Relaxed structures: Hg6Si2O7

A uniaxial stress strained a sheet of Hg6Si2O7 along a shortest lattice vector. Positive strain is tensile. The atoms and the rest of the lattice relaxed, so that the only stress is the imposed one.

A sheet of Hg6Si2O7, relaxed in PBE (VASP):
15
Lattice="5.7431 -0.0642 0 1.6452 9.6352 0 0 0 16.7731" pbc="T T F"
Hg 3.527 1.085 6.184
Hg 3.862 8.486 6.184
O 4.617 2.675 7.03
O 2.771 6.896 7.03
Hg 0.618 1.167 8.387
O 2.279 2.487 8.387
Si 3.764 3.168 8.387
O 3.694 4.785 8.387
Si 3.624 6.403 8.387
O 5.109 7.084 8.387
Hg 6.77 8.404 8.387
O 4.617 2.675 9.743
O 2.771 6.896 9.743
Hg 3.527 1.085 10.589
Hg 3.862 8.486 10.589

A sheet of Hg6Si2O7, -2.4% uniaxial strain along a shortest lattice vector, relaxed in PBE (VASP):
15
Lattice="5.6054 -0.0241 0 1.6684 9.7215 0 0 0 16.7731" pbc="T T F"
Hg 3.432 1.121 6.178
Hg 3.842 8.577 6.178
O 4.497 2.718 7.028
O 2.777 6.979 7.028
Hg 0.622 1.161 8.387
O 2.145 2.616 8.387
Si 3.657 3.23 8.387
O 3.637 4.849 8.387
Si 3.617 6.467 8.387
O 5.129 7.081 8.387
Hg 6.651 8.536 8.387
O 4.497 2.718 9.745
O 2.777 6.979 9.745
Hg 3.432 1.121 10.595
Hg 3.842 8.577 10.595

A sheet of Hg6Si2O7, -1.2% uniaxial strain along a shortest lattice vector, relaxed in PBE (VASP):
15
Lattice="5.6745 -0.0408 0 1.6605 9.6809 0 0 0 16.7731" pbc="T T F"
Hg 3.479 1.105 6.181
Hg 3.856 8.535 6.181
O 4.555 2.698 7.029
O 2.78 6.942 7.029
Hg 0.623 1.162 8.387
O 2.209 2.559 8.387
Si 3.709 3.202 8.387
O 3.667 4.82 8.387
Si 3.626 6.438 8.387
O 5.126 7.081 8.387
Hg 6.712 8.478 8.387
O 4.555 2.698 9.744
O 2.78 6.942 9.744
Hg 3.479 1.105 10.592
Hg 3.856 8.535 10.592

A sheet of Hg6Si2O7, +1.2% uniaxial strain along a shortest lattice vector, relaxed in PBE (VASP):
15
Lattice="5.8129 -0.0911 0 1.6174 9.5839 0 0 0 16.7731" pbc="T T F"
Hg 3.575 1.063 6.184
Hg 3.855 8.43 6.184
O 4.679 2.649 7.031
O 2.751 6.844 7.031
Hg 0.611 1.174 8.387
O 2.352 2.407 8.387
Si 3.818 3.13 8.387
O 3.715 4.746 8.387
Si 3.612 6.362 8.387
O 5.078 7.086 8.387
Hg 6.82 8.319 8.387
O 4.679 2.649 9.742
O 2.751 6.844 9.742
Hg 3.575 1.063 10.589
Hg 3.855 8.43 10.589

A sheet of Hg6Si2O7, +2.4% uniaxial strain along a shortest lattice vector, relaxed in PBE (VASP):
15
Lattice="5.8823 -0.1232 0 1.5843 9.5339 0 0 0 16.7731" pbc="T T F"
Hg 3.621 1.039 6.182
Hg 3.846 8.371 6.182
O 4.734 2.621 7.032
O 2.732 6.789 7.032
Hg 0.6 1.183 8.387
O 2.416 2.331 8.387
Si 3.865 3.091 8.387
O 3.733 4.705 8.387
Si 3.601 6.319 8.387
O 5.051 7.08 8.387
Hg 6.866 8.227 8.387
O 4.734 2.621 9.741
O 2.732 6.789 9.741
Hg 3.621 1.039 10.591
Hg 3.846 8.371 10.591

A sheet of Hg6Si2O7, +2.4% uniaxial strain along a shortest lattice vector, other dimensions held, relaxed in PBE (VASP):
15
Lattice="5.8815 -0.0661 0 1.6871 9.634 0 0 0 16.7731" pbc="T T F"
Hg 3.601 1.079 6.196
Hg 3.967 8.489 6.196
O 4.696 2.669 7.033
O 2.872 6.899 7.033
Hg 0.616 1.187 8.387
O 2.356 2.456 8.387
Si 3.837 3.162 8.387
O 3.784 4.784 8.387
Si 3.732 6.406 8.387
O 5.212 7.112 8.387
Hg 6.953 8.381 8.387
O 4.696 2.669 9.74
O 2.872 6.899 9.74
Hg 3.601 1.079 10.578
Hg 3.967 8.489 10.578
